Relaxed structures: Ga3AlN4

Biaxial strain was applied to Ga3AlN4 in the (001) plane. Positive strain is tensile. The atoms and the rest of the lattice relaxed, so that the only stress is the imposed one.

Ga3AlN4 (P-43m), -0.8% biaxial strain in the (001) plane, relaxed in PBEsol (VASP):
{"group": "P-42m", "cell": {"a": 4.431, "c": 4.505}, "sites": [["Al", "1a", 0, 0, 0], ["Ga", "1d", 0.5, 0.5, 0], ["Ga", "2f", 0, 0.5, 0.5], ["N", "4n", 0.2449, 0.2449, 0.7549]]}

Ga3AlN4 (P-43m), +0.8% biaxial strain in the (001) plane, relaxed in PBEsol (VASP):
{"group": "P-42m", "cell": {"a": 4.502, "c": 4.427}, "sites": [["Al", "1a", 0, 0, 0], ["Ga", "1d", 0.5, 0.5, 0], ["Ga", "2f", 0, 0.5, 0.5], ["N", "4n", 0.2451, 0.2451, 0.7551]]}

Ga3AlN4 (P-43m), +1.6% biaxial strain in the (001) plane, relaxed in PBEsol (VASP):
{"group": "P-42m", "cell": {"a": 4.538, "c": 4.386}, "sites": [["Al", "1a", 0, 0, 0], ["Ga", "1d", 0.5, 0.5, 0], ["Ga", "2f", 0, 0.5, 0.5], ["N", "4n", 0.2452, 0.2452, 0.7553]]}

Ga3AlN4 (P-43m), +1.6% biaxial strain in the (001) plane, other dimensions held, relaxed in PBEsol (VASP):
{"group": "P-42m", "cell": {"a": 4.538, "c": 4.466}, "sites": [["Al", "1a", 0, 0, 0], ["Ga", "1d", 0.5, 0.5, 0], ["Ga", "2f", 0, 0.5, 0.5], ["N", "4n", 0.2451, 0.2451, 0.7551]]}
